Relaxed structures: CaAl2

Biaxial strain was applied to CaAl2 in the (001) plane. Positive strain is tensile. The atoms and the rest of the lattice relaxed, so that the only stress is the imposed one.

CaAl2 (Fd-3m), +1% biaxial strain in the (001) plane, relaxed in PBEsol (Quantum ESPRESSO):
{"group": "I4_1/amd", "origin": 2, "cell": {"a": 5.668, "c": 7.903}, "sites": [["Al", "8c", 0, 0, 0], ["Ca", "4b", 0, 0.25, 0.375]]}

CaAl2 (Fd-3m), +2% biaxial strain in the (001) plane, relaxed in PBEsol (Quantum ESPRESSO):
{"group": "I4_1/amd", "origin": 2, "cell": {"a": 5.725, "c": 7.867}, "sites": [["Al", "8c", 0, 0, 0], ["Ca", "4b", 0, 0.25, 0.375]]}

CaAl2 (Fd-3m), +3% biaxial strain in the (001) plane, relaxed in PBEsol (Quantum ESPRESSO):
{"group": "I4_1/amd", "origin": 2, "cell": {"a": 5.781, "c": 7.831}, "sites": [["Al", "8c", 0, 0, 0], ["Ca", "4b", 0, 0.25, 0.375]]}

CaAl2 (Fd-3m), +3% biaxial strain in the (001) plane, other dimensions held, relaxed in PBEsol (Quantum ESPRESSO):
{"group": "I4_1/amd", "origin": 2, "cell": {"a": 5.781, "c": 7.937}, "sites": [["Al", "8c", 0, 0, 0], ["Ca", "4b", 0, 0.25, 0.375]]}
